AgCu3Zn4 (P4/mmm)

The starting structure is a calculated one from the Alexandria database (agm005937882).

The geometry is from r2SCAN (our DFT code, 500 eV cutoff) under symmetry constraints. Values from PBEsol (our DFT code) and the machine-learned potential PET-OMat-S follow a separate relaxation.

Computing times, on virtual CPUs of a shared AMD EPYC server
Method | k-points | One run
r2SCAN (our DFT code) | 9×9×6 | 45 s on 1 CPU
r2SCAN (VASP) | 9×9×6 | not given
PBEsol (our DFT code) | 9×9×6 | 29 s on 1 CPU
r2SCAN-L (VASP) | 9×9×6 | not given
r2SCAN+D3(BJ) (our DFT code) | 9×9×6 | 22 s on 1 CPU
HSE06 (VASP) | 8×8×6 | not given
PET-OMat-S | n/a | under 1 s on 1 CPU
One run is the wall time to compute the 8-atom cell from scratch, at fixed geometry with those k-points, plus any analysis of its bands, orbitals and charges, which differs between methods. HSE06 (VASP) takes its exact exchange from every second k-point along each axis.

The density of states is a broadened average over interpolated bands, and can be 20% or more from the value at the Fermi level itself. The k-mesh alone can make changes of about 3% in the density of states, so its trend here is hardly resolved.

The crystal is tetragonal (P4/mmm). Its primitive cell in POSCAR format:
AgCu3Zn4
1.0
0 2.8094 -2.8094
0 2.8094 2.8094
6.7133 0 0
Cu Zn Ag
3 4 1
Direct
0 0 0
0 0 0.5
0.5 0.5 0
0 0.5 0.2347
0 0.5 0.7653
0.5 0 0.2347
0.5 0 0.7653
0.5 0.5 0.5

At 0 K, PET-OMat-S finds no imaginary vibration in a supercell of 64 atoms.

Property | Method and value
Formation energy (eV/atom) | r2SCAN gives −0.063, PBEsol gives −0.072, PET-OMat-S gives −0.063
Volume per atom (Å³) | r2SCAN gives 13.25, PBEsol gives 13.06, PET-OMat-S gives 13.78
Bulk modulus (GPa) | PBEsol gives 130, PET-OMat-S gives 104
Density of states at E_F (states/eV per atom) | r2SCAN gives 0.23, PBEsol gives 0.25
Highest phonon at Γ (cm⁻¹) | PBEsol gives 219, PET-OMat-S gives 202

It has no band gap in r2SCAN. It has none in HSE06 either. The hybrid HISS in our DFT code has no result, as it relaxes the parent to another structure. The hybrid HSE06 in our DFT code has no result, as it relaxes the parent to another structure.